ZrTa2NbN4 (Cmmm)

The starting structure is that of NbN (Fm-3m), with 1/2 of the Nb replaced by Ta and 1/4 of the Nb replaced by Zr in one ordered arrangement.

VASP relaxed the cell in r2SCAN, with PBE PAW potentials (N, Zr_sv, Nb_sv, Ta_pv), a 520 eV cutoff, Gaussian smearing of 0.1 eV. A copy was also relaxed with PBE (Quantum ESPRESSO) and the machine-learned potential SevenNet-l3i5.

Computing times, on virtual CPUs of a shared server
Method | k-points | One run
r2SCAN (VASP) | 7×7×12 | not given
r2SCAN (GPAW) | 7×7×12 | 9.8 min on 8 CPUs
PBE (Quantum ESPRESSO) | 7×7×12 | not given
rSCAN (VASP) | 7×7×12 | not given
SevenNet-l3i5 | n/a | 1 s on 1 CPU
One run is the wall time to compute the 8-atom cell from scratch, at fixed geometry with those k-points, plus any analysis of its bands, orbitals and charges, which differs between methods.

A machine-learned potential finds that this structure, once disturbed, distorts and gains at least 39 meV per atom. The density of states is a broadened average over interpolated bands, and can be 20% or more from the value at the Fermi level itself. The k-mesh alone can make changes of about 3% in the density of states, so its trend here is hardly resolved.

The crystal is orthorhombic, Cmmm (No. 65), with a = 6.264 Å, b = 8.885 Å, c = 3.160 Å. Its sites are N 4g (0.252, 0, 0), 4j (0, 0.252, 1/2); Zr 2d (0, 0, 1/2); Nb 2c (0, 1/2, 1/2); Ta 4e (1/4, 1/4, 0).

At 0 K, SevenNet-l3i5 finds it unstable, with imaginary vibration at the zone centre (down to 145i cm⁻¹).

Property | r2SCAN | PBE | SevenNet-l3i5
Formation energy (eV/atom) | −1.278 | −1.124 | −1.105
Volume per atom (Å³) | 10.99 | 11.06 | 11.16
Bulk modulus (GPa) | n/a | n/a | 307
Density of states at E_F (states/eV per atom) | 0.37 | 0.39 | n/a

It has no band gap in r2SCAN, and the states at the Fermi level are mainly Ta d and Nb d.